Magnetic moments of Ti6Mn6B (Fd-3m)

The starting structure is that of W6Fe6C (Fd-3m), with Fe replaced by Mn, C replaced by B, and W replaced by Ti.

Method
VASP relaxed the atoms and the lattice in PBE, with PBE PAW potentials (B, Ti_pv, Mn_pv), a 520 eV cutoff, Gaussian smearing of 0.1 eV and 4×4×4 k-points along the computed cell's own vectors. The spins are collinear and spin–orbit coupling is left out, so no moment has an orbital part. An atom's moment is the part within a sphere round it, so the atoms' moments needn't add up to the cell's. In a test, such moments on V to Ni lay typically 0.2 to 0.4 μB from measured ordered moments. In a test, a search of spin orders like the one below ended with antiparallel spins for three in four known antiferromagnets, and with parallel ones for seven in eight ferromagnets.

Computing times, on virtual CPUs of a shared Intel Xeon server
Method | k-points | Work | Runs | Total CPU time
PBE (VASP) | 4×4×4 | 1 cell of 26 atoms, relaxed | 4 | 5.1 h
A total includes any relaxation, mostly from another method's geometry, and further runs for band edges, spin states, other properties or references, whose cells and meshes can differ.

The PBE formation energy is against the pure elements, each relaxed by the same method, and has no fitted corrections. In a test on known compounds, such values lay typically 0.05 eV per atom from measured enthalpies, and over 0.18 in one case of ten. It doesn't show whether the crystal is stable against other compounds.

Results
Property | Method and value
Net spin moment of the 26-atom cell | PBE gives 7.89 μB
Formation energy | PBE gives −0.184 eV/atom
Volume | PBE gives 13.44 Å³ per atom

In PBE the state given has parallel spins, and no gap or one of under 0.1 eV. Its spins started with sizes of 4 μB on Mn. The crystal was first relaxed from a start with parallel spins, and two other patterns of signs were then tried at that geometry. The first state is the one given. The nearest other had antiparallel spins that cancel, and lay 14 meV per atom of Mn above it. An order that wasn't tried may lie lower. The relaxation kept the symmetry of the atoms and their starting spins. Any distortions of under 0.02 Å were then averaged out.

Structure
The crystal is cubic, Fd-3m (No. 227, origin choice 1), with a = 11.180 Å. These and the sites are of the conventional cell, and the computed one has 26 atoms.

Element | Site | Position | Spin moment in PBE (μB)
B | 8a | 0, 0, 0 | 0.06
Ti | 48f | 0, 0, 0.1982 | −0.23
Mn | 32e | 0.0798, 0.0798, 0.4202 | 1.30
Mn | 16d | 0.1250, 0.1250, 0.6250 | 0.15